Hexagonal EuMn6Sn6 from first principles

The starting structure is that of ErMn6Sn6 (P6/mmm), with Er replaced by Eu.

Method
VASP relaxed the atoms and the lattice in PBE+U, with PBE PAW potentials (Mn_pv, Sn_d, Eu), a 520 eV cutoff, Gaussian smearing of 0.1 eV, U = 6 eV on Eu f and 6×6×3 k-points along the computed cell's own vectors. The spins are collinear and spin–orbit coupling is left out, so no moment has an orbital part. An atom's moment is the part within a sphere round it, so the atoms' moments needn't add up to the cell's. In a test, such moments on V to Ni lay typically 0.2 to 0.4 μB from measured ordered moments. In a test, a search of spin orders like the one below ended with antiparallel spins for three in four known antiferromagnets, and with parallel ones for seven in eight ferromagnets.

Computing times, on virtual CPUs of a shared server
Method | k-points | Work | Runs | Total CPU time
PBE+U (VASP) | 6×6×3 | 1 cell of 13 atoms, relaxed | 5 | 11 h
A total includes any relaxation, mostly from another method's geometry, and further runs for band edges, spin states, other properties or references, whose cells and meshes can differ.

The PBE+U formation energy is against the pure elements, each relaxed by the same method, and has no fitted corrections. In a test on known compounds, such values lay typically 0.05 eV per atom from measured enthalpies, and over 0.18 in one case of ten. It doesn't show whether the crystal is stable against other compounds.

Structure
The crystal is hexagonal, P6/mmm (No. 191), with a = 5.503 Å, c = 9.049 Å. These and the sites are of the conventional cell, and the computed one has 13 atoms.

Element | Site | Position | Spin moment in PBE+U (μB)
Mn | 6i | 0, 1/2, 1/4 | 2.47
Sn | 2c | 1/3, 2/3, 0 | −0.16
Sn | 2d | 1/3, 2/3, 1/2 | −0.14
Sn | 2e | 0, 0, 0.3355 | −0.13
Eu | 1a | 0, 0, 0 | −6.79

Results
Property | Method and value
Net spin moment of the 13-atom cell | PBE+U gives 6.75 μB
Formation energy | PBE+U gives −0.060 eV/atom
Volume | PBE+U gives 18.25 Å³ per atom

In PBE+U the state given has antiparallel spins that don't cancel, and no gap or one of under 0.1 eV. Its spins started with sizes of 4 μB on Mn and 7 μB on Eu. The crystal was first relaxed from a start with the spin of Eu opposed to those of the 3d metals, and two other patterns of signs were then tried at that geometry. The first state is the one given. The nearest other had parallel spins, with a net moment of 20.77 μB for this cell, and lay 31 meV per atom of Eu or Mn above it. An order that wasn't tried may lie lower. The relaxation kept the symmetry of the atoms and their starting spins. Any distortions of under 0.02 Å were then averaged out.